Computed properties of ZrAg5 (P4/mmm)

The starting structure is a calculated one from the Alexandria database (agm003195467).

Our DFT code relaxed the cell in r2SCAN, with our DFT code's soft PAW datasets, plane waves to 500 eV, Gaussian smearing of 0.1 eV. A copy was also relaxed with PBEsol (our DFT code) and the machine-learned potential PET-MAD-S 1.6.

Computing times, on virtual CPUs of a shared AMD EPYC server
Method | k-points | One run
r2SCAN (our DFT code) | 12×12×3 | 49 s on 1 CPU
r2SCAN (VASP) | 12×12×3 | not given
PBEsol (our DFT code) | 12×12×3 | 34 s on 1 CPU
r2SCAN+SOC (our DFT code) | 12×12×3 | 48 s on 2 CPUs
OFR2 (VASP) | 12×12×3 | not given
HSE06 (our DFT code) | 11×11×3 | 66 s on 6 CPUs
HISS (our DFT code) | 11×11×3 | 80 s on 6 CPUs
PET-MAD-S 1.6 | n/a | under 1 s on 1 CPU
One run is the wall time to compute the 6-atom cell from scratch, at fixed geometry with those k-points, plus any analysis of its bands, orbitals and charges, which differs between methods.

The density of states is a broadened average over interpolated bands, and can be 20% or more from the value at the Fermi level itself.

The crystal is tetragonal (P4/mmm). Its primitive cell in POSCAR format:
ZrAg5
1.0
2.9712 0 0
0 2.9712 0
0 0 12.2811
Zr Ag
1 5
Direct
0 0 0
0.5 0.5 0.5
0 0 0.3402
0 0 0.6598
0.5 0.5 0.1786
0.5 0.5 0.8214

Property | r2SCAN | PBEsol | PET-MAD-S 1.6
Formation energy (eV/atom) | 0.001 | −0.025 | −0.006
Volume per atom (Å³) | 18.07 | 17.40 | 18.34
Bulk modulus (GPa) | n/a | 117 | 90
Density of states at E_F (states/eV per atom) | 0.48 | 0.46 | n/a
Highest phonon at Γ (cm⁻¹) | n/a | 184 | 176

It has no band gap in r2SCAN. It has none in HSE06 or HISS either.

At 0 K, PBEsol finds no imaginary vibration at the zone centre.